Relaxed structures: Ga2Se2Te

Biaxial strain was applied to Ga2Se2Te in the (001) plane. Positive strain is tensile. The atoms and the rest of the lattice relaxed, so that the only stress is the imposed one.

Ga2Se2Te (I41md), relaxed in HSE06 (VASP):
{"group": "I4_1md", "cell": {"a": 7.349, "c": 10.887}, "sites": [["Ga", "8b", 0, 0.2252, 0.7503], ["Se", "8b", 0, 0.253, 0.9725], ["Te", "4a", 0, 0, 0.3548]]}

Ga2Se2Te (I41md), relaxed in SOGGA (VASP):
{"group": "I4_1md", "cell": {"a": 7.211, "c": 10.602}, "sites": [["Ga", "8b", 0, 0.2254, 0.7499], ["Se", "8b", 0, 0.2461, 0.977], ["Te", "4a", 0, 0, 0.3466]]}

Ga2Se2Te (I41md), relaxed in LDA (SIESTA):
{"group": "I4_1md", "cell": {"a": 7.21, "c": 10.569}, "sites": [["Ga", "8b", 0, 0.2259, 0.7497], ["Se", "8b", 0, 0.2452, 0.9784], ["Te", "4a", 0, 0, 0.3444]]}

Ga2Se2Te (I41md), -1.5% biaxial strain in the (001) plane, relaxed in HSE06 (VASP):
{"group": "I4_1md", "cell": {"a": 7.239, "c": 10.972}, "sites": [["Ga", "8b", 0, 0.2259, 0.7512], ["Se", "8b", 0, 0.2489, 0.9718], ["Te", "4a", 0, 0, 0.3544]]}

Ga2Se2Te (I41md), -1.5% biaxial strain in the (001) plane, relaxed in PBEsol (VASP):
{"group": "I4_1md", "cell": {"a": 7.149, "c": 10.78}, "sites": [["Ga", "8b", 0, 0.2262, 0.7509], ["Se", "8b", 0, 0.2435, 0.9751], ["Te", "4a", 0, 0, 0.3483]]}

Ga2Se2Te (I41md), -1.5% biaxial strain in the (001) plane, relaxed in r2SCAN (VASP):
{"group": "I4_1md", "cell": {"a": 7.228, "c": 10.905}, "sites": [["Ga", "8b", 0, 0.2259, 0.7511], ["Se", "8b", 0, 0.2479, 0.9728], ["Te", "4a", 0, 0, 0.3526]]}

Ga2Se2Te (I41md), -1.5% biaxial strain in the (001) plane, relaxed in SOGGA (VASP):
{"group": "I4_1md", "cell": {"a": 7.103, "c": 10.679}, "sites": [["Ga", "8b", 0, 0.2264, 0.7509], ["Se", "8b", 0, 0.242, 0.9764], ["Te", "4a", 0, 0, 0.3459]]}

Ga2Se2Te (I41md), -1.5% biaxial strain in the (001) plane, relaxed in LDA (SIESTA):
{"group": "I4_1md", "cell": {"a": 7.102, "c": 10.658}, "sites": [["Ga", "8b", 0, 0.227, 0.7507], ["Se", "8b", 0, 0.2413, 0.9776], ["Te", "4a", 0, 0, 0.3439]]}

Ga2Se2Te (I41md), -0.75% biaxial strain in the (001) plane, relaxed in HSE06 (VASP):
{"group": "I4_1md", "cell": {"a": 7.294, "c": 10.929}, "sites": [["Ga", "8b", 0, 0.2256, 0.7507], ["Se", "8b", 0, 0.251, 0.9722], ["Te", "4a", 0, 0, 0.3546]]}

Ga2Se2Te (I41md), -0.75% biaxial strain in the (001) plane, relaxed in PBEsol (VASP):
{"group": "I4_1md", "cell": {"a": 7.204, "c": 10.735}, "sites": [["Ga", "8b", 0, 0.2258, 0.7505], ["Se", "8b", 0, 0.2455, 0.9755], ["Te", "4a", 0, 0, 0.3485]]}

Ga2Se2Te (I41md), -0.75% biaxial strain in the (001) plane, relaxed in r2SCAN (VASP):
{"group": "I4_1md", "cell": {"a": 7.283, "c": 10.859}, "sites": [["Ga", "8b", 0, 0.2255, 0.7506], ["Se", "8b", 0, 0.2499, 0.9732], ["Te", "4a", 0, 0, 0.3528]]}

Ga2Se2Te (I41md), -0.75% biaxial strain in the (001) plane, relaxed in SOGGA (VASP):
{"group": "I4_1md", "cell": {"a": 7.157, "c": 10.64}, "sites": [["Ga", "8b", 0, 0.2259, 0.7504], ["Se", "8b", 0, 0.244, 0.9767], ["Te", "4a", 0, 0, 0.3462]]}

Ga2Se2Te (I41md), -0.75% biaxial strain in the (001) plane, relaxed in LDA (SIESTA):
{"group": "I4_1md", "cell": {"a": 7.156, "c": 10.613}, "sites": [["Ga", "8b", 0, 0.2264, 0.7502], ["Se", "8b", 0, 0.2432, 0.978], ["Te", "4a", 0, 0, 0.3442]]}

Ga2Se2Te (I41md), +0.75% biaxial strain in the (001) plane, relaxed in HSE06 (VASP):
{"group": "I4_1md", "cell": {"a": 7.404, "c": 10.842}, "sites": [["Ga", "8b", 0, 0.2249, 0.7498], ["Se", "8b", 0, 0.2551, 0.9729], ["Te", "4a", 0, 0, 0.3549]]}

Ga2Se2Te (I41md), +0.75% biaxial strain in the (001) plane, relaxed in PBEsol (VASP):
{"group": "I4_1md", "cell": {"a": 7.313, "c": 10.653}, "sites": [["Ga", "8b", 0, 0.225, 0.7495], ["Se", "8b", 0, 0.2497, 0.9762], ["Te", "4a", 0, 0, 0.3489]]}

Ga2Se2Te (I41md), +0.75% biaxial strain in the (001) plane, relaxed in r2SCAN (VASP):
{"group": "I4_1md", "cell": {"a": 7.393, "c": 10.776}, "sites": [["Ga", "8b", 0, 0.2248, 0.7497], ["Se", "8b", 0, 0.2539, 0.974], ["Te", "4a", 0, 0, 0.3531]]}

Ga2Se2Te (I41md), +0.75% biaxial strain in the (001) plane, relaxed in SOGGA (VASP):
{"group": "I4_1md", "cell": {"a": 7.265, "c": 10.564}, "sites": [["Ga", "8b", 0, 0.225, 0.7494], ["Se", "8b", 0, 0.2482, 0.9773], ["Te", "4a", 0, 0, 0.3469]]}

Ga2Se2Te (I41md), +0.75% biaxial strain in the (001) plane, relaxed in LDA (SIESTA):
{"group": "I4_1md", "cell": {"a": 7.264, "c": 10.523}, "sites": [["Ga", "8b", 0, 0.2255, 0.7492], ["Se", "8b", 0, 0.2472, 0.9788], ["Te", "4a", 0, 0, 0.3445]]}

Ga2Se2Te (I41md), +1.5% biaxial strain in the (001) plane, relaxed in HSE06 (VASP):
{"group": "I4_1md", "cell": {"a": 7.459, "c": 10.801}, "sites": [["Ga", "8b", 0, 0.2247, 0.7494], ["Se", "8b", 0, 0.2572, 0.9733], ["Te", "4a", 0, 0, 0.355]]}

Ga2Se2Te (I41md), +1.5% biaxial strain in the (001) plane, relaxed in PBEsol (VASP):
{"group": "I4_1md", "cell": {"a": 7.367, "c": 10.612}, "sites": [["Ga", "8b", 0, 0.2247, 0.7491], ["Se", "8b", 0, 0.2519, 0.9766], ["Te", "4a", 0, 0, 0.3491]]}

Ga2Se2Te (I41md), +1.5% biaxial strain in the (001) plane, relaxed in r2SCAN (VASP):
{"group": "I4_1md", "cell": {"a": 7.448, "c": 10.737}, "sites": [["Ga", "8b", 0, 0.2245, 0.7493], ["Se", "8b", 0, 0.2559, 0.9743], ["Te", "4a", 0, 0, 0.3532]]}

Ga2Se2Te (I41md), +1.5% biaxial strain in the (001) plane, relaxed in SOGGA (VASP):
{"group": "I4_1md", "cell": {"a": 7.319, "c": 10.524}, "sites": [["Ga", "8b", 0, 0.2246, 0.749], ["Se", "8b", 0, 0.2504, 0.9777], ["Te", "4a", 0, 0, 0.3472]]}

Ga2Se2Te (I41md), +1.5% biaxial strain in the (001) plane, relaxed in LDA (SIESTA):
{"group": "I4_1md", "cell": {"a": 7.318, "c": 10.477}, "sites": [["Ga", "8b", 0, 0.2251, 0.7487], ["Se", "8b", 0, 0.2493, 0.9792], ["Te", "4a", 0, 0, 0.3446]]}

Ga2Se2Te (I41md), +1.5% biaxial strain in the (001) plane, other dimensions held, relaxed in HSE06 (VASP):
{"group": "I4_1md", "cell": {"a": 7.459, "c": 10.884}, "sites": [["Ga", "8b", 0, 0.2247, 0.7497], ["Se", "8b", 0, 0.2572, 0.9723], ["Te", "4a", 0, 0, 0.3565]]}

Ga2Se2Te (I41md), +1.5% biaxial strain in the (001) plane, other dimensions held, relaxed in PBEsol (VASP):
{"group": "I4_1md", "cell": {"a": 7.367, "c": 10.694}, "sites": [["Ga", "8b", 0, 0.2248, 0.7494], ["Se", "8b", 0, 0.2518, 0.9755], ["Te", "4a", 0, 0, 0.3506]]}

Ga2Se2Te (I41md), +1.5% biaxial strain in the (001) plane, other dimensions held, relaxed in r2SCAN (VASP):
{"group": "I4_1md", "cell": {"a": 7.448, "c": 10.816}, "sites": [["Ga", "8b", 0, 0.2245, 0.7496], ["Se", "8b", 0, 0.2558, 0.9733], ["Te", "4a", 0, 0, 0.3546]]}

Ga2Se2Te (I41md), +1.5% biaxial strain in the (001) plane, other dimensions held, relaxed in SOGGA (VASP):
{"group": "I4_1md", "cell": {"a": 7.319, "c": 10.602}, "sites": [["Ga", "8b", 0, 0.2247, 0.7492], ["Se", "8b", 0, 0.2503, 0.9766], ["Te", "4a", 0, 0, 0.3486]]}

Ga2Se2Te (I41md), +1.5% biaxial strain in the (001) plane, other dimensions held, relaxed in LDA (SIESTA):
{"group": "I4_1md", "cell": {"a": 7.318, "c": 10.569}, "sites": [["Ga", "8b", 0, 0.2252, 0.749], ["Se", "8b", 0, 0.2493, 0.978], ["Te", "4a", 0, 0, 0.3464]]}
